Relaxed structures: Al3P2As

Shear strain was applied to Al3P2As between [11-20] and [1-100]. The strain is the decrease of the right angle between them, in hundredths of a radian. Indices refer to the conventional cell of the ordered crystal (P3m1). On the cubic axes of the simpler crystal in which P and As aren't told apart, [11-20] is of the type <110> and [1-100] is of the type <211>. Only the atoms relaxed in the strained cells.

Al3P2As (P3m1), +1.12% shear strain between [11-20] and [1-100], relaxed in PBEsol (VASP):
6
Lattice="1.9775 3.4032 0 1.9395 -3.3813 0 0 0 -9.5969" pbc="T T T"
As 0.005 0 -7.207
Al 1.961 1.142 -6.333
P 1.969 1.142 -3.964
Al 1.949 -1.12 -3.199
P 1.955 -1.12 -0.827
Al 3.913 0.022 -0.064

Al3P2As (P3m1), +1.12% shear strain between [11-20] and [1-100], relaxed in LDA (CP2K):
6
Lattice="1.9616 3.3759 0 1.924 -3.3542 0 0 0 -9.5223" pbc="T T T"
As 0.004 0 -7.149
Al 1.945 1.133 -6.287
P 1.953 1.133 -3.935
Al 1.933 -1.111 -3.174
P 1.939 -1.111 -0.82
Al 3.881 0.022 -0.06

Al3P2As (P3m1), +2.25% shear strain between [11-20] and [1-100], relaxed in PBEsol (VASP):
6
Lattice="1.9967 3.4143 0 1.9204 -3.3702 0 0 0 -9.5969" pbc="T T T"
As 0.009 0 -7.207
Al 1.963 1.153 -6.333
P 1.98 1.153 -3.964
Al 1.939 -1.109 -3.199
P 1.952 -1.109 -0.827
Al 3.908 0.044 -0.064

Al3P2As (P3m1), +2.25% shear strain between [11-20] and [1-100], relaxed in LDA (CP2K):
6
Lattice="1.9807 3.3869 0 1.9049 -3.3432 0 0 0 -9.5223" pbc="T T T"
As 0.009 0 -7.149
Al 1.948 1.144 -6.287
P 1.963 1.143 -3.936
Al 1.924 -1.1 -3.174
P 1.936 -1.1 -0.82
Al 3.877 0.044 -0.06

Al3P2As (P3m1), +3.38% shear strain between [11-20] and [1-100], relaxed in PBEsol (VASP):
6
Lattice="2.0158 3.4253 0 1.9012 -3.3591 0 0 0 -9.5969" pbc="T T T"
As 0.014 0 -7.207
Al 1.966 1.164 -6.333
P 1.99 1.164 -3.964
Al 1.93 -1.097 -3.199
P 1.948 -1.098 -0.827
Al 3.904 0.067 -0.064

Al3P2As (P3m1), +3.38% shear strain between [11-20] and [1-100], relaxed in LDA (CP2K):
6
Lattice="1.9997 3.3979 0 1.8859 -3.3322 0 0 0 -9.5223" pbc="T T T"
As 0.013 0 -7.149
Al 1.951 1.155 -6.287
P 1.973 1.154 -3.936
Al 1.914 -1.089 -3.174
P 1.932 -1.089 -0.82
Al 3.873 0.066 -0.06
